Orthorhombic TaNb3O8 from first principles

The starting structure is that of NbO2 (P4_2/mnm), with 1/4 of the Nb replaced by Ta in one ordered arrangement.

Method
The geometry is from r2SCAN (our DFT code, 500 eV cutoff) under symmetry constraints. Single-point runs followed with the hybrid HSE06 (our DFT code). Values from PBEsol (our DFT code) follow a separate relaxation.

Computing times, on virtual CPUs of a shared AMD EPYC server
Method | k-points | One run
r2SCAN (our DFT code) | 8×8×8 | 83 s on 1 CPU
r2SCAN (VASP) | 8×8×8 | not given
PBEsol (our DFT code) | 8×8×8 | 57 s on 1 CPU
r2SCAN (our DFT code, second run) | 8×8×8 | 51 s on 1 CPU
HSE06 (our DFT code) | 8×8×8 | 73 s on 12 CPUs
PBEsol+DMFT (w2dynamics) | 8×8×8 | not given
One run is the wall time to compute the 12-atom cell from scratch, at fixed geometry with those k-points, plus any analysis of its bands, orbitals and charges, which differs between methods. DMFT's k-points and times are for primitive cells, which can have fewer atoms, and one run covers its bands and all the iterations of its loop.

HSE06 tends to make a metal's bands too wide and its moments too large, so a GGA is often nearer to measurement. The density of states is a broadened average over interpolated bands, and can be 20% or more from the value at the Fermi level itself.

Structure
The crystal is orthorhombic (Immm). Its primitive cell in POSCAR format:
TaNb3O8
1.0
-2.9637 3.4934 3.4266
2.9637 -3.4934 3.4266
2.9637 3.4934 -3.4266
O Nb Ta
8 3 1
Direct
0.7203 0 0.7203
0.7901 0.0259 0.2359
0.2797 0 0.2797
0.2099 0.4458 0.2359
0.7145 0.5 0.2145
0.7901 0.5542 0.7641
0.2855 0.5 0.7855
0.2099 0.9741 0.7641
0.5 0.7739 0.2739
0.5 0.2261 0.7261
0 0.5 0.5
0 0 0

Stability
At 0 K, PBEsol finds no imaginary vibration at the zone centre.

Properties
Property | Method and value
Formation energy (eV/atom) | r2SCAN gives −2.779, PBEsol gives −2.615
Volume per atom (Å³) | r2SCAN gives 11.83, PBEsol gives 11.66
Bulk modulus (GPa) | PBEsol gives 258
Density of states within 0.4 eV of E_F (states/eV per atom) | r2SCAN gives 0.29, HSE06 gives 0.15, PBEsol gives 0.46
Shear modulus (GPa) | PBEsol gives 100
Debye temperature from elasticity (K) | PBEsol gives 557

It has no band gap in r2SCAN, and the states at the Fermi level are mainly Nb d. It has none in HSE06 either. The machine-learned potential MACE-MPA-0 disagrees on the shear modulus, giving 73 GPa. Dynamical mean-field theory (PBEsol+DMFT in w2dynamics; U = 3.1 eV and J = 0.48 eV on Nb d; a static U of 8 eV on O p) describes the paramagnet at 600 K. Such results depend on U and J, and some true Mott insulators stay metals. The paramagnet is a Fermi liquid. It has a mass enhancement of 1.1 and no large unscreened d moment.